Computed properties of Sn2NbZrO6 (P4/mmm)

This crystal was built from Pb2HfZrO6 (P4/mmm; itself made from PbZrO3 by substitution) by replacing Hf by Nb, then replacing Pb by Sn.

How was it computed?
We optimised the atoms and lattice with plane-wave PBEsol in VASP, keeping the symmetry. For comparison we relaxed it with the machine-learned potential SevenNet-0.

Computing times, on virtual CPUs of a shared server
Method | k-points | One run
PBEsol (VASP) | 8×8×4 | 3.3 min on 1 CPU
SevenNet-0 | n/a | under 1 s on 1 CPU
One run is the wall time to compute the 10-atom cell from scratch, at fixed geometry with those k-points, plus any analysis of its bands, orbitals and charges, which differs between methods.

A machine-learned potential finds that this structure, once disturbed, distorts and gains at least 78 meV per atom. The density of states is a broadened average over interpolated bands, and can be 20% or more from the value at the Fermi level itself.

Where are the atoms?
{"space_group": "P4/mmm (No. 123)", "abc_angstrom": [4.079, 4.079, 8.154], "angles": [90, 90, 90], "sites": [["O", "2f", 0, 0.5, 0], ["O", "2g", 0, 0, 0.2429], ["O", "2e", 0, 0.5, 0.5], ["Zr", "1b", 0, 0, 0.5], ["Nb", "1a", 0, 0, 0], ["Sn", "2h", 0.5, 0.5, 0.2519]]}

What does the calculation predict?
Property | PBEsol | SevenNet-0
Formation energy (eV/atom) | −2.203 | −2.085
Volume per atom (Å³) | 13.57 | 14.35
Density of states at E_F (states/eV per atom) | 0.42 | n/a

It has no band gap in PBEsol, and the states at the Fermi level are mainly Nb d and Sn p.

What is known of its stability?
At 0 K, SevenNet-0 finds it unstable, with imaginary vibration at the zone centre (down to 169i cm⁻¹).